Relaxed structures: Pb2CGe

Superlattices of Pb2CGe and Pb2CSi were built with (10-10) interfaces. Each has n planes of Ge and then n of Si, and n was varied. Indices refer to the conventional cell of the ordered crystal (R3m). Each stands free: its atoms and lattice relaxed, so the two kinds of layer share one in-plane lattice. The two pure crystals are given unstrained, in the same structure.

Pb4C2SiGe (Pm), 2 + 2 superlattice, relaxed in PBEsol (GPAW):
{"group": "Pm", "cell": {"a": 8.309, "b": 4.038, "c": 11.551, "beta": 92.71}, "sites": [["C", "1a", 0.2531, 0, 0.1228], ["C", "1a", 0.7486, 0, 0.6262], ["C", "1b", 0.5041, 0.5, 0.3726], ["C", "1b", 0.9981, 0.5, 0.8762], ["Ge", "1a", 0.2582, 0, 0.6219], ["Ge", "1b", 0.011, 0.5, 0.3723], ["Pb", "1a", 0.0183, 0, 0.9912], ["Pb", "1a", 0.4743, 0, 0.012], ["Pb", "1a", 0.5226, 0, 0.4869], ["Pb", "1a", 0.9683, 0, 0.5164], ["Pb", "1b", 0.2191, 0.5, 0.7669], ["Pb", "1b", 0.2747, 0.5, 0.2368], ["Pb", "1b", 0.7241, 0.5, 0.2613], ["Pb", "1b", 0.7662, 0.5, 0.7413], ["Si", "1a", 0.7558, 0, 0.1226], ["Si", "1b", 0.5035, 0.5, 0.8727]]}

Pb2CSi (R3m), relaxed in PBEsol (GPAW):
{"group": "R3m", "cell": {"a": 4.021, "c": 20.4}, "sites": [["C", "3a", 0, 0, 0.6245], ["Pb", "3a", 0, 0, 0.5127], ["Pb", "3a", 0, 0, 0.9902], ["Si", "3a", 0, 0, 0.1226]]}
